Relaxed structures: Ca3PdAg2

In Ca3PdAg2, one Pd atom in 4 was replaced by Ni, Pt or Au. All runs used one cell of 24 atoms, in which the atoms and the lattice relaxed.

Ca3PdAg2 (P4/mmm), relaxed in PBEsol (our DFT code):
{"group": "P4/mmm", "cell": {"a": 3.587, "c": 10.715}, "sites": [["Ag", "2h", 0.5, 0.5, 0.1731], ["Ca", "1a", 0, 0, 0], ["Ca", "2g", 0, 0, 0.3446], ["Pd", "1d", 0.5, 0.5, 0.5]]}

Ca3PdAg2 (P4/mmm), relaxed in N12 (VASP):
{"group": "P4/mmm", "cell": {"a": 3.618, "c": 10.787}, "sites": [["Ag", "2h", 0.5, 0.5, 0.1736], ["Ca", "1a", 0, 0, 0], ["Ca", "2g", 0, 0, 0.3447], ["Pd", "1d", 0.5, 0.5, 0.5]]}

Ca3PdAg2 (P4/mmm), relaxed in HSE06 (our DFT code):
{"group": "P4/mmm", "cell": {"a": 3.686, "c": 10.981}, "sites": [["Ag", "2h", 0.5, 0.5, 0.1732], ["Ca", "1a", 0, 0, 0], ["Ca", "2g", 0, 0, 0.3459], ["Pd", "1d", 0.5, 0.5, 0.5]]}

Ni substituting for Pd in Ca3PdAg2 (P4/mmm), 1 in 4, relaxed in r2SCAN (our DFT code):
{"group": "I4/mmm", "cell": {"a": 7.233, "c": 21.683}, "sites": [["Ag", "4e", 0, 0, 0.1627], ["Ag", "4e", 0, 0, 0.3369], ["Ag", "8g", 0, 0.5, 0.1633], ["Ca", "8f", 0.25, 0.25, 0.25], ["Ca", "16m", 0.2481, 0.2481, 0.423], ["Ni", "2b", 0, 0, 0.5], ["Pd", "2a", 0, 0, 0], ["Pd", "4c", 0, 0.5, 0]]}

Ni substituting for Pd in Ca3PdAg2 (P4/mmm), 1 in 4, relaxed in PBEsol (our DFT code):
{"group": "I4/mmm", "cell": {"a": 7.149, "c": 21.431}, "sites": [["Ag", "4e", 0, 0, 0.1626], ["Ag", "4e", 0, 0, 0.3367], ["Ag", "8g", 0, 0.5, 0.1632], ["Ca", "8f", 0.25, 0.25, 0.25], ["Ca", "16m", 0.2482, 0.2482, 0.4229], ["Ni", "2b", 0, 0, 0.5], ["Pd", "2a", 0, 0, 0], ["Pd", "4c", 0, 0.5, 0]]}

Ni substituting for Pd in Ca3PdAg2 (P4/mmm), 1 in 4, relaxed in N12 (VASP):
{"group": "I4/mmm", "cell": {"a": 7.21, "c": 21.589}, "sites": [["Ag", "4e", 0, 0, 0.1622], ["Ag", "4e", 0, 0, 0.3366], ["Ag", "8g", 0, 0.5, 0.1629], ["Ca", "8f", 0.25, 0.25, 0.25], ["Ca", "16m", 0.248, 0.248, 0.423], ["Ni", "2b", 0, 0, 0.5], ["Pd", "2a", 0, 0, 0], ["Pd", "4c", 0, 0.5, 0]]}

Ni substituting for Pd in Ca3PdAg2 (P4/mmm), 1 in 4, relaxed in HSE06 (our DFT code):
{"group": "I4/mmm", "cell": {"a": 7.345, "c": 21.969}, "sites": [["Ag", "4e", 0, 0, 0.1627], ["Ag", "4e", 0, 0, 0.3369], ["Ag", "8g", 0, 0.5, 0.1632], ["Ca", "8f", 0.25, 0.25, 0.25], ["Ca", "16m", 0.2483, 0.2483, 0.4235], ["Ni", "2b", 0, 0, 0.5], ["Pd", "2a", 0, 0, 0], ["Pd", "4c", 0, 0.5, 0]]}

Pt substituting for Pd in Ca3PdAg2 (P4/mmm), 1 in 4, relaxed in r2SCAN (our DFT code):
{"group": "I4/mmm", "cell": {"a": 7.244, "c": 21.675}, "sites": [["Ag", "4e", 0, 0, 0.1627], ["Ag", "4e", 0, 0, 0.3352], ["Ag", "8g", 0, 0.5, 0.163], ["Ca", "8f", 0.25, 0.25, 0.25], ["Ca", "16m", 0.2478, 0.2478, 0.4229], ["Pd", "2a", 0, 0, 0], ["Pd", "4c", 0, 0.5, 0], ["Pt", "2b", 0, 0, 0.5]]}

Pt substituting for Pd in Ca3PdAg2 (P4/mmm), 1 in 4, relaxed in PBEsol (our DFT code):
{"group": "I4/mmm", "cell": {"a": 7.16, "c": 21.431}, "sites": [["Ag", "4e", 0, 0, 0.1628], ["Ag", "4e", 0, 0, 0.3355], ["Ag", "8g", 0, 0.5, 0.1631], ["Ca", "8f", 0.25, 0.25, 0.25], ["Ca", "16m", 0.2481, 0.2481, 0.4228], ["Pd", "2a", 0, 0, 0], ["Pd", "4c", 0, 0.5, 0], ["Pt", "2b", 0, 0, 0.5]]}

Pt substituting for Pd in Ca3PdAg2 (P4/mmm), 1 in 4, relaxed in N12 (VASP):
{"group": "I4/mmm", "cell": {"a": 7.22, "c": 21.578}, "sites": [["Ag", "4e", 0, 0, 0.1624], ["Ag", "4e", 0, 0, 0.3361], ["Ag", "8g", 0, 0.5, 0.1628], ["Ca", "8f", 0.25, 0.25, 0.25], ["Ca", "16m", 0.248, 0.248, 0.4229], ["Pd", "2a", 0, 0, 0], ["Pd", "4c", 0, 0.5, 0], ["Pt", "2b", 0, 0, 0.5]]}

Pt substituting for Pd in Ca3PdAg2 (P4/mmm), 1 in 4, relaxed in HSE06 (our DFT code):
{"group": "I4/mmm", "cell": {"a": 7.352, "c": 21.966}, "sites": [["Ag", "4e", 0, 0, 0.1626], ["Ag", "4e", 0, 0, 0.3354], ["Ag", "8g", 0, 0.5, 0.1629], ["Ca", "8f", 0.25, 0.25, 0.25], ["Ca", "16m", 0.2476, 0.2476, 0.4236], ["Pd", "2a", 0, 0, 0], ["Pd", "4c", 0, 0.5, 0], ["Pt", "2b", 0, 0, 0.5]]}

Au substituting for Pd in Ca3PdAg2 (P4/mmm), 1 in 4, relaxed in r2SCAN (our DFT code):
{"group": "I4/mmm", "cell": {"a": 7.297, "c": 21.62}, "sites": [["Ag", "4e", 0, 0, 0.1646], ["Ag", "4e", 0, 0, 0.335], ["Ag", "8g", 0, 0.5, 0.1634], ["Au", "2b", 0, 0, 0.5], ["Ca", "8f", 0.25, 0.25, 0.25], ["Ca", "16m", 0.2482, 0.2482, 0.0784], ["Pd", "2a", 0, 0, 0], ["Pd", "4c", 0, 0.5, 0]]}

Au substituting for Pd in Ca3PdAg2 (P4/mmm), 1 in 4, relaxed in PBEsol (our DFT code):
{"group": "I4/mmm", "cell": {"a": 7.214, "c": 21.367}, "sites": [["Ag", "4e", 0, 0, 0.1648], ["Ag", "4e", 0, 0, 0.3353], ["Ag", "8g", 0, 0.5, 0.1635], ["Au", "2b", 0, 0, 0.5], ["Ca", "8f", 0.25, 0.25, 0.25], ["Ca", "16m", 0.248, 0.248, 0.0785], ["Pd", "2a", 0, 0, 0], ["Pd", "4c", 0, 0.5, 0]]}

Au substituting for Pd in Ca3PdAg2 (P4/mmm), 1 in 4, relaxed in N12 (VASP):
{"group": "I4/mmm", "cell": {"a": 7.285, "c": 21.488}, "sites": [["Ag", "4e", 0, 0, 0.1645], ["Ag", "4e", 0, 0, 0.3355], ["Ag", "8g", 0, 0.5, 0.1632], ["Au", "2b", 0, 0, 0.5], ["Ca", "8f", 0.25, 0.25, 0.25], ["Ca", "16m", 0.2477, 0.2477, 0.0785], ["Pd", "2a", 0, 0, 0], ["Pd", "4c", 0, 0.5, 0]]}

Au substituting for Pd in Ca3PdAg2 (P4/mmm), 1 in 4, relaxed in HSE06 (our DFT code):
{"group": "I4/mmm", "cell": {"a": 7.423, "c": 21.864}, "sites": [["Ag", "4e", 0, 0, 0.1648], ["Ag", "4e", 0, 0, 0.3353], ["Ag", "8g", 0, 0.5, 0.1632], ["Au", "2b", 0, 0, 0.5], ["Ca", "8f", 0.25, 0.25, 0.25], ["Ca", "16m", 0.2477, 0.2477, 0.0779], ["Pd", "2a", 0, 0, 0], ["Pd", "4c", 0, 0.5, 0]]}
